Relaxed structures: Mn5Co6Ge

One point defect at a time was put into Mn5Co6Ge: Mn vacancy (site 1 of 3); Ge-on-Mn antisite (site 2 of 3). The perfect cell has 24 atoms. Its lattice was held, and the atoms relaxed.

A neutral Mn vacancy (site 1 of 3) in Mn5Co6Ge (Immm), 24-atom cell, spin-polarized, relaxed in r2SCAN:
{"group": "C2/m", "cell": {"a": 6.963, "b": 12.061, "c": 6.963, "beta": 109.62}, "sites": [["Co", "4i", 0.1185, 0, 0.3456], ["Co", "4i", 0.1502, 0.5, 0.8826], ["Co", "8j", 0.1233, 0.1608, 0.8757], ["Co", "8j", 0.1244, 0.3341, 0.3764], ["Ge", "4i", 0.2445, 0.5, 0.2563], ["Mn", "2d", 0, 0.5, 0.5], ["Mn", "4g", 0, 0.3319, 0], ["Mn", "4h", 0, 0.1648, 0.5], ["Mn", "8j", 0.2484, 0.327, 0.7512]]}

A neutral Mn vacancy (site 1 of 3) in Mn5Co6Ge (Immm), 24-atom cell, spin-polarized, relaxed in PBEsol:
{"group": "C2/m", "cell": {"a": 6.9, "b": 11.955, "c": 6.9, "beta": 109.62}, "sites": [["Co", "4i", 0.1261, 0.5, 0.8727], ["Co", "4i", 0.1285, 0, 0.3713], ["Co", "8j", 0.1232, 0.1673, 0.8757], ["Co", "8j", 0.124, 0.3317, 0.3769], ["Ge", "4i", 0.249, 0, 0.7504], ["Mn", "2d", 0, 0.5, 0.5], ["Mn", "4g", 0, 0.3331, 0], ["Mn", "4h", 0, 0.1648, 0.5], ["Mn", "8j", 0.2487, 0.166, 0.2463]]}

A neutral Ge-on-Mn antisite (site 2 of 3) in Mn5Co6Ge (Immm), 24-atom cell, spin-polarized, relaxed in r2SCAN:
24
Lattice="4.0129 5.6908 0 -4.0129 5.6908 0 -2.0064 -2.8454 6.0305" pbc="T T T"
Mn 0 0 0.001
Ge 0.041 2.838 0.043
Co 2.004 4.285 0.002
Co -2.004 7.097 0.002
Ge -0.041 8.543 0.043
Co 0 1.417 2.025
Mn -2.006 2.845 2.01
Mn 2.006 2.845 2.024
Co -4.013 4.274 2.025
Co 0 4.265 1.999
Mn -2.011 5.683 2.008
Mn 2.011 5.698 2.008
Co 0 7.117 1.999
Ge 0 5.691 3.928
Mn 0 0 4.024
Co -2.008 1.415 4.025
Mn -4.012 2.84 4.024
Mn 0 2.851 4.024
Co -2.005 4.276 4.025
Co 2.004 4.278 4.028
Co -2.004 7.104 4.028
Co -4.011 1.396 6.01
Mn -2.006 2.845 6.021
Co -0.002 4.295 6.01

A neutral Ge-on-Mn antisite (site 2 of 3) in Mn5Co6Ge (Immm), 24-atom cell, spin-polarized, relaxed in PBEsol:
24
Lattice="3.9768 5.639 0 -3.9768 5.639 0 -1.9884 -2.8195 5.9773" pbc="T T T"
Mn 0 0 0.003
Ge 0.043 2.81 0.043
Co 1.986 4.258 0.002
Co -1.986 7.02 0.002
Ge -0.043 8.468 0.043
Co 0.001 1.397 2.015
Mn -1.988 2.82 1.995
Mn 1.988 2.82 2.006
Co -3.978 4.242 2.015
Co 0 4.223 1.981
Mn -1.991 5.629 1.988
Mn 1.991 5.649 1.988
Co 0 7.055 1.981
Ge 0 5.639 3.892
Mn 0 0 3.991
Co -1.984 1.41 3.986
Mn -3.976 2.814 3.988
Mn 0 2.825 3.988
Co -1.993 4.229 3.986
Co 1.992 4.23 3.987
Co -1.992 7.048 3.987
Co -3.975 1.39 5.956
Mn -1.988 2.82 5.969
Co -0.002 4.249 5.956
